Computed properties of YRhPO (P4/nmm)

This crystal was derived from YRuPO (P4/nmm) by replacing Ru by Rh.

r2SCAN: meta-GGA DFT (our DFT code), gave the structure
PBEsol: plane-wave DFT (our DFT code), relaxed for itself

Computing times, on virtual CPUs of a shared AMD EPYC server
Method | k-points | One run
r2SCAN (our DFT code) | 10×10×5 | 74 s on 1 CPU
PBEsol (our DFT code) | 10×10×5 | 43 s on 1 CPU
rSCAN (VASP) | 10×10×5 | not given
rMS-RPBEl (VASP) | 10×10×5 | not given
HSE06 (our DFT code) | 8×8×4 | 1.7 min on 4 CPUs
PBEsol+DMFT (w2dynamics) | 10×10×4 | not given
One run is the wall time to compute the 8-atom cell from scratch, at fixed geometry with those k-points, plus any analysis of its bands, orbitals and charges, which differs between methods. DMFT's k-points and times are for primitive cells, which can have fewer atoms, and one run covers its bands and all the iterations of its loop.

The formation energy's elemental references include orthorhombic P. The resistivity is only the part that phonons cause in a perfect, ordered crystal, by the Boltzmann equation with harmonic phonons and no thermal expansion. In tests, half of 74 compounds measured 1.1 to 2 times r2SCAN's value, or 1.2 to 2.1 times PBEsol's, in part from their defects. A quarter measured more, carbides often several times as much, and a few about a third less than was computed. Oxides are less sure: in IrO₂, both functionals give only about a quarter of a clean crystal's value. The mean over directions is the inverse of the mean conductivity, and is near a polycrystal's value.

The crystal is tetragonal (P4/nmm). Its primitive cell in POSCAR format:
YRhPO
1.0
3.9308 0 0
0 3.9308 0
0 0 8.0487
O P Y Rh
2 2 2 2
Direct
0 0 0.5
0.5 0.5 0.5
0.5 0 0.8429
0 0.5 0.1571
0.5 0 0.3658
0 0.5 0.6342
0 0 0
0.5 0.5 0

At 0 K, r2SCAN finds no imaginary vibration in a supercell of 144 atoms, though the machine-learned potential SevenNet-l3i5 finds it unstable, with imaginary vibration at the zone centre (down to 71i cm⁻¹).

Formation energy (eV/atom): r2SCAN gives −2.258, PBEsol gives −2.128
Volume per atom (Å³): r2SCAN gives 15.55, PBEsol gives 15.11
Resistivity from phonons at 300 K (mean over directions), in μΩ cm: r2SCAN gives 63.8, PBEsol gives 51.5
Bulk modulus (GPa): PBEsol gives 120

It has no band gap in r2SCAN, and the states at the Fermi level are mainly Rh d and P p. It has none in HSE06 either. Dynamical mean-field theory (PBEsol+DMFT in w2dynamics; U = 4.5 eV and J = 0.67 eV on Rh d; a static U of 8 eV on O p and 2 eV on P p) describes the paramagnet at 600 K. Such results depend on U and J, and some true Mott insulators stay metals. The paramagnet is a Fermi liquid. It has a mass enhancement of 1.1 and no large unscreened d moment.